Crystal record: SrLa2Cu (P4mm)

SrLa2Cu was derived from SrLa2Ag (P4mm) by replacing Ag by Cu.

The geometry is from PBEsol (our DFT code, 420 eV cutoff) under symmetry constraints. Values from the machine-learned potential PET-OMat-S follow a separate relaxation.

Computing times, on virtual CPUs of a shared AMD EPYC server
Method | k-points | One run
PBEsol (our DFT code) | 10×10×4 | 25 s on 1 CPU
r2SCAN (our DFT code) | 10×10×4 | 47 s on 1 CPU
HSE06 (our DFT code) | 8×8×3 | 82 s on 2 CPUs
HSE03 (our DFT code) | 8×8×3 | 70 s on 2 CPUs
PET-OMat-S | n/a | under 1 s on 1 CPU
One run is the wall time to compute the 4-atom cell from scratch, at fixed geometry with those k-points, plus any analysis of its bands, orbitals and charges, which differs between methods.

The plasma energy is the unscreened one, from the bands' slopes on the Fermi surface, which was sampled on a fine grid of its own, and not on the k-mesh. It is not the plasmon's energy, which is shifted by transitions between bands. Among metals that have been measured, Drude fits to optical data mostly come within 10% of such values for simple and noble metals. They are up to about 40% lower for transition metals and their compounds, and lower still for strongly correlated ones. The mean over directions is a root mean square. The resistivity is only the part that phonons cause in a perfect, ordered crystal, by the Boltzmann equation with harmonic phonons and no thermal expansion. In tests, half of 74 compounds measured 1.1 to 2 times r2SCAN's value, or 1.2 to 2.1 times PBEsol's, in part from their defects. A quarter measured more, carbides often several times as much, and a few about a third less than was computed. With a mean free path under about 3 nm a real metal's resistivity begins to saturate. That is left out, and may be why PBEsol puts titanium's and vanadium's about 25% high. The mean over directions is the inverse of the mean conductivity, and is near a polycrystal's value.

Method | Formation energy (eV/atom) | Volume per atom (Å³) | Resistivity from phonons at 300 K (mean over directions), in μΩ cm | Drude plasma energy (mean over directions), in eV
PBEsol | 0.030 | 30.88 | 84.5 | 3.36
PET-OMat-S | −0.006 | 33.09 | n/a | n/a

It has no band gap in PBEsol. It has none in HSE06 or HSE03 either. PBEsol+D3(BJ) in the program VASP disagrees on the volume per atom, giving 28.43 Å³.

At 0 K, PBEsol finds no imaginary vibration in a supercell of 128 atoms, though r2SCAN in our DFT code finds an imaginary vibration in a supercell of 128 atoms, which may only come from too few k-points. In PBEsol it is unstable against its elements.

The crystal is tetragonal (P4mm). Its primitive cell in POSCAR format:
SrLa2Cu
1.0
3.6778 0 0
0 3.6778 0
0 0 9.1319
Sr Cu La
1 1 2
Direct
0 0 0.0078
0.5 0.5 0.2267
0 0 0.3951
0.5 0.5 0.6634